Relaxed structures: Hf5Si3

In Hf5Si3, one Hf atom in 20 (15-fold site) was replaced by Mg, K or Fe. All runs used one cell of 32 atoms, in which the atoms and the lattice relaxed.

Mg substituting for Hf (15-fold site) in Hf5Si3 (P63/mcm), 1 in 20, relaxed in r2SCAN:
{"group": "Amm2", "cell": {"a": 11.021, "b": 13.567, "c": 7.861}, "sites": [["Hf", "2b", 0.5, 0, 0.2534], ["Hf", "4c", 0.2499, 0, 0.7472], ["Hf", "4d", 0, 0.1255, 0.8746], ["Hf", "4e", 0.5, 0.1259, 0.8733], ["Hf", "8f", 0.1255, 0.1661, 0.5014], ["Hf", "8f", 0.2536, 0.1252, 0.1255], ["Hf", "8f", 0.375, 0.1674, 0.5], ["Mg", "2a", 0, 0, 0.2441], ["Si", "2a", 0, 0, 0.6107], ["Si", "2b", 0.5, 0, 0.607], ["Si", "4c", 0.2561, 0, 0.3922], ["Si", "4d", 0, 0.1972, 0.1974], ["Si", "4e", 0.5, 0.1951, 0.1954], ["Si", "8f", 0.2497, 0.1952, 0.8043]]}

Mg substituting for Hf (15-fold site) in Hf5Si3 (P63/mcm), 1 in 20, relaxed in PBEsol:
{"group": "Amm2", "cell": {"a": 10.939, "b": 13.493, "c": 7.818}, "sites": [["Hf", "2a", 0, 0, 0.2523], ["Hf", "4c", 0.25, 0, 0.748], ["Hf", "4d", 0, 0.1255, 0.8736], ["Hf", "4e", 0.5, 0.1249, 0.8752], ["Hf", "8f", 0.125, 0.1674, 0.5], ["Hf", "8f", 0.2465, 0.1248, 0.1251], ["Hf", "8f", 0.3745, 0.1661, 0.5012], ["Mg", "2b", 0.5, 0, 0.2441], ["Si", "2a", 0, 0, 0.6062], ["Si", "2b", 0.5, 0, 0.6102], ["Si", "4c", 0.2441, 0, 0.3933], ["Si", "4d", 0, 0.1954, 0.1957], ["Si", "4e", 0.5, 0.1981, 0.1977], ["Si", "8f", 0.2503, 0.1956, 0.8038]]}

K substituting for Hf (15-fold site) in Hf5Si3 (P63/mcm), 1 in 20, relaxed in r2SCAN:
{"group": "Amm2", "cell": {"a": 11.114, "b": 13.727, "c": 7.861}, "sites": [["Hf", "2a", 0, 0, 0.2528], ["Hf", "4c", 0.2509, 0, 0.7523], ["Hf", "4d", 0, 0.126, 0.8736], ["Hf", "4e", 0.5, 0.1279, 0.8736], ["Hf", "8f", 0.1241, 0.1678, 0.5013], ["Hf", "8f", 0.2408, 0.1268, 0.1257], ["Hf", "8f", 0.373, 0.1642, 0.501], ["K", "2b", 0.5, 0, 0.221], ["Si", "2a", 0, 0, 0.6084], ["Si", "2b", 0.5, 0, 0.6177], ["Si", "4c", 0.2383, 0, 0.3926], ["Si", "4d", 0, 0.1949, 0.1963], ["Si", "4e", 0.5, 0.2049, 0.1969], ["Si", "8f", 0.251, 0.1952, 0.8044]]}

K substituting for Hf (15-fold site) in Hf5Si3 (P63/mcm), 1 in 20, relaxed in PBEsol:
{"group": "Amm2", "cell": {"a": 11.021, "b": 13.642, "c": 7.818}, "sites": [["Hf", "2a", 0, 0, 0.2518], ["Hf", "4c", 0.2505, 0, 0.7528], ["Hf", "4d", 0, 0.1257, 0.8738], ["Hf", "4e", 0.5, 0.1271, 0.8741], ["Hf", "8f", 0.1242, 0.1678, 0.5012], ["Hf", "8f", 0.2414, 0.1264, 0.1254], ["Hf", "8f", 0.3732, 0.1646, 0.501], ["K", "2b", 0.5, 0, 0.221], ["Si", "2a", 0, 0, 0.6076], ["Si", "2b", 0.5, 0, 0.6159], ["Si", "4c", 0.2392, 0, 0.3938], ["Si", "4d", 0, 0.1952, 0.1965], ["Si", "4e", 0.5, 0.2048, 0.1974], ["Si", "8f", 0.251, 0.1955, 0.8042]]}

Fe substituting for Hf (15-fold site) in Hf5Si3 (P63/mcm), 1 in 20, spin-polarized, relaxed in r2SCAN:
{"group": "Amm2", "cell": {"a": 10.98, "b": 13.439, "c": 7.879}, "sites": [["Fe", "2a", 0, 0, 0.2788], ["Hf", "2b", 0.5, 0, 0.2539], ["Hf", "4c", 0.2499, 0, 0.7443], ["Hf", "4d", 0, 0.1251, 0.8732], ["Hf", "4e", 0.5, 0.1253, 0.8731], ["Hf", "8f", 0.1244, 0.1667, 0.5006], ["Hf", "8f", 0.249, 0.1231, 0.1233], ["Hf", "8f", 0.3745, 0.1673, 0.499], ["Si", "2a", 0, 0, 0.608], ["Si", "2b", 0.5, 0, 0.6065], ["Si", "4c", 0.2501, 0, 0.3916], ["Si", "4d", 0, 0.1901, 0.197], ["Si", "4e", 0.5, 0.1952, 0.1945], ["Si", "8f", 0.2504, 0.1959, 0.8034]]}

Fe substituting for Hf (15-fold site) in Hf5Si3 (P63/mcm), 1 in 20, spin-polarized, relaxed in PBEsol:
{"group": "Amm2", "cell": {"a": 10.886, "b": 13.341, "c": 7.839}, "sites": [["Fe", "2a", 0, 0, 0.2847], ["Hf", "2b", 0.5, 0, 0.2526], ["Hf", "4c", 0.2502, 0, 0.7445], ["Hf", "4d", 0, 0.1244, 0.8732], ["Hf", "4e", 0.5, 0.1248, 0.8734], ["Hf", "8f", 0.1242, 0.168, 0.5014], ["Hf", "8f", 0.2486, 0.1223, 0.1224], ["Hf", "8f", 0.3743, 0.167, 0.4985], ["Si", "2a", 0, 0, 0.6047], ["Si", "2b", 0.5, 0, 0.6057], ["Si", "4c", 0.2459, 0, 0.3923], ["Si", "4d", 0, 0.1877, 0.1979], ["Si", "4e", 0.5, 0.1957, 0.1945], ["Si", "8f", 0.2509, 0.1963, 0.8029]]}
